Relaxed structures: BaSb

In BaSb, every Sb atom was replaced by As or Bi. Each began in the structure of BaSb, and the atoms and the lattice relaxed within its symmetry.

BaSb (P-6m2), relaxed in SG4 (VASP):
{"group": "P-6m2", "cell": {"a": 5.389, "c": 6.571}, "sites": [["Ba", "1a", 0, 0, 0], ["Ba", "1d", "1/3", "2/3", 0.5], ["Sb", "2i", "2/3", "1/3", 0.2256]]}

BaAs (P-6m2), relaxed in SG4 (VASP):
{"group": "P-6m2", "cell": {"a": 5.119, "c": 6.108}, "sites": [["As", "2i", "2/3", "1/3", 0.212], ["Ba", "1a", 0, 0, 0], ["Ba", "1d", "1/3", "2/3", 0.5]]}

BaBi (P-6m2), unstable to distortion according to a learned potential, relaxed in SG4 (VASP):
{"group": "P-6m2", "cell": {"a": 5.452, "c": 6.802}, "sites": [["Ba", "1a", 0, 0, 0], ["Ba", "1d", "1/3", "2/3", 0.5], ["Bi", "2i", "2/3", "1/3", 0.2328]]}

BaAs (P-6m2), held on the lattice of BaSb, relaxed in SG4 (VASP):
{"group": "P-6m2", "cell": {"a": 5.389, "c": 6.571}, "sites": [["As", "2i", "2/3", "1/3", 0.1986], ["Ba", "1a", 0, 0, 0], ["Ba", "1d", "1/3", "2/3", 0.5]]}
